Relaxed structures: Hf5Pd

A uniaxial stress strained Hf5Pd along [100]. Positive strain is tensile. Indices refer to the conventional cell of the ordered crystal (Cmmm). On the cubic axes of the simpler crystal in which Hf and Pd aren't told apart, [100] is of the type <110>. The atoms and the rest of the lattice relaxed, so that the only stress is the imposed one.

Hf5Pd (Cmmm), relaxed in PBEsol (VASP):
{"group": "Cmmm", "cell": {"a": 4.885, "b": 14.936, "c": 3.284}, "sites": [["Hf", "2a", 0, 0, 0], ["Hf", "4i", 0, 0.3501, 0], ["Hf", "4j", 0, 0.1786, 0.5], ["Pd", "2c", 0, 0.5, 0.5]]}

Hf5Pd (Cmmm), relaxed in vdW-DF2 (VASP):
{"group": "Cmmm", "cell": {"a": 5.068, "b": 15.538, "c": 3.365}, "sites": [["Hf", "2a", 0, 0, 0], ["Hf", "4i", 0, 0.3511, 0], ["Hf", "4j", 0, 0.1809, 0.5], ["Pd", "2c", 0, 0.5, 0.5]]}

Hf5Pd (Cmmm), -0.5% uniaxial strain along [100], relaxed in r2SCAN (VASP):
{"group": "Cmmm", "cell": {"a": 4.879, "b": 15.144, "c": 3.343}, "sites": [["Hf", "2a", 0, 0, 0], ["Hf", "4i", 0, 0.3523, 0], ["Hf", "4j", 0, 0.1811, 0.5], ["Pd", "2c", 0, 0.5, 0.5]]}

Hf5Pd (Cmmm), -0.5% uniaxial strain along [100], relaxed in PBEsol (VASP):
{"group": "Cmmm", "cell": {"a": 4.86, "b": 14.921, "c": 3.3}, "sites": [["Hf", "2a", 0, 0, 0], ["Hf", "4i", 0, 0.35, 0], ["Hf", "4j", 0, 0.1787, 0.5], ["Pd", "2c", 0, 0.5, 0.5]]}

Hf5Pd (Cmmm), -0.5% uniaxial strain along [100], relaxed in vdW-DF2 (VASP):
{"group": "Cmmm", "cell": {"a": 5.043, "b": 15.533, "c": 3.378}, "sites": [["Hf", "2a", 0, 0, 0], ["Hf", "4i", 0, 0.3511, 0], ["Hf", "4j", 0, 0.1809, 0.5], ["Pd", "2c", 0, 0.5, 0.5]]}

Hf5Pd (Cmmm), +0.5% uniaxial strain along [100], relaxed in r2SCAN (VASP):
{"group": "Cmmm", "cell": {"a": 4.928, "b": 15.148, "c": 3.322}, "sites": [["Hf", "2a", 0, 0, 0], ["Hf", "4i", 0, 0.3525, 0], ["Hf", "4j", 0, 0.1812, 0.5], ["Pd", "2c", 0, 0.5, 0.5]]}

Hf5Pd (Cmmm), +0.5% uniaxial strain along [100], relaxed in PBEsol (VASP):
{"group": "Cmmm", "cell": {"a": 4.908, "b": 14.936, "c": 3.272}, "sites": [["Hf", "2a", 0, 0, 0], ["Hf", "4i", 0, 0.3502, 0], ["Hf", "4j", 0, 0.1784, 0.5], ["Pd", "2c", 0, 0.5, 0.5]]}

Hf5Pd (Cmmm), +0.5% uniaxial strain along [100], relaxed in vdW-DF2 (VASP):
{"group": "Cmmm", "cell": {"a": 5.093, "b": 15.543, "c": 3.354}, "sites": [["Hf", "2a", 0, 0, 0], ["Hf", "4i", 0, 0.3512, 0], ["Hf", "4j", 0, 0.1809, 0.5], ["Pd", "2c", 0, 0.5, 0.5]]}

Hf5Pd (Cmmm), +1% uniaxial strain along [100], relaxed in r2SCAN (VASP):
{"group": "Cmmm", "cell": {"a": 4.952, "b": 15.149, "c": 3.313}, "sites": [["Hf", "2a", 0, 0, 0], ["Hf", "4i", 0, 0.3527, 0], ["Hf", "4j", 0, 0.1812, 0.5], ["Pd", "2c", 0, 0.5, 0.5]]}

Hf5Pd (Cmmm), +1% uniaxial strain along [100], relaxed in PBEsol (VASP):
{"group": "Cmmm", "cell": {"a": 4.933, "b": 14.94, "c": 3.261}, "sites": [["Hf", "2a", 0, 0, 0], ["Hf", "4i", 0, 0.3502, 0], ["Hf", "4j", 0, 0.1783, 0.5], ["Pd", "2c", 0, 0.5, 0.5]]}

Hf5Pd (Cmmm), +1% uniaxial strain along [100], relaxed in vdW-DF2 (VASP):
{"group": "Cmmm", "cell": {"a": 5.119, "b": 15.545, "c": 3.343}, "sites": [["Hf", "2a", 0, 0, 0], ["Hf", "4i", 0, 0.3512, 0], ["Hf", "4j", 0, 0.1808, 0.5], ["Pd", "2c", 0, 0.5, 0.5]]}

Hf5Pd (Cmmm), +1% uniaxial strain along [100], other dimensions held, relaxed in r2SCAN (VASP):
{"group": "Cmmm", "cell": {"a": 4.952, "b": 15.146, "c": 3.333}, "sites": [["Hf", "2a", 0, 0, 0], ["Hf", "4i", 0, 0.3528, 0], ["Hf", "4j", 0, 0.1812, 0.5], ["Pd", "2c", 0, 0.5, 0.5]]}

Hf5Pd (Cmmm), +1% uniaxial strain along [100], other dimensions held, relaxed in PBEsol (VASP):
{"group": "Cmmm", "cell": {"a": 4.933, "b": 14.933, "c": 3.285}, "sites": [["Hf", "2a", 0, 0, 0], ["Hf", "4i", 0, 0.3505, 0], ["Hf", "4j", 0, 0.1786, 0.5], ["Pd", "2c", 0, 0.5, 0.5]]}

Hf5Pd (Cmmm), +1% uniaxial strain along [100], other dimensions held, relaxed in vdW-DF2 (VASP):
{"group": "Cmmm", "cell": {"a": 5.119, "b": 15.536, "c": 3.366}, "sites": [["Hf", "2a", 0, 0, 0], ["Hf", "4i", 0, 0.3513, 0], ["Hf", "4j", 0, 0.1809, 0.5], ["Pd", "2c", 0, 0.5, 0.5]]}
